Relaxed structures: Mg3CdO4

In Mg3CdO4, every Cd atom was replaced by Cu or Zn. Each began in the structure of Mg3CdO4, and the atoms and the lattice relaxed within its symmetry.

Mg3CdO4 (Pm-3m), relaxed in LDA (GPAW):
{"group": "Pm-3m", "cell": {"a": 4.34}, "sites": [["Cd", "1a", 0, 0, 0], ["Mg", "3c", 0, 0.5, 0.5], ["O", "1b", 0.5, 0.5, 0.5], ["O", "3d", 0, 0, 0.5]]}

Mg3CuO4 (Pm-3m), relaxed in PBEsol (Quantum ESPRESSO):
{"group": "Pm-3m", "cell": {"a": 4.2}, "sites": [["Cu", "1a", 0, 0, 0], ["Mg", "3c", 0, 0.5, 0.5], ["O", "1b", 0.5, 0.5, 0.5], ["O", "3d", 0, 0, 0.5]]}

Mg3CuO4 (Pm-3m), held on the lattice of Mg3CdO4, spin-polarized, relaxed in PBEsol (Quantum ESPRESSO):
{"group": "Pm-3m", "cell": {"a": 4.398}, "sites": [["Cu", "1a", 0, 0, 0], ["Mg", "3c", 0, 0.5, 0.5], ["O", "1b", 0.5, 0.5, 0.5], ["O", "3d", 0, 0, 0.5]]}

Mg3CuO4 (Pm-3m), held on the lattice of Mg3CdO4, spin-polarized, relaxed in r2SCAN (VASP):
{"group": "Pm-3m", "cell": {"a": 4.393}, "sites": [["Cu", "1a", 0, 0, 0], ["Mg", "3c", 0, 0.5, 0.5], ["O", "1b", 0.5, 0.5, 0.5], ["O", "3d", 0, 0, 0.5]]}
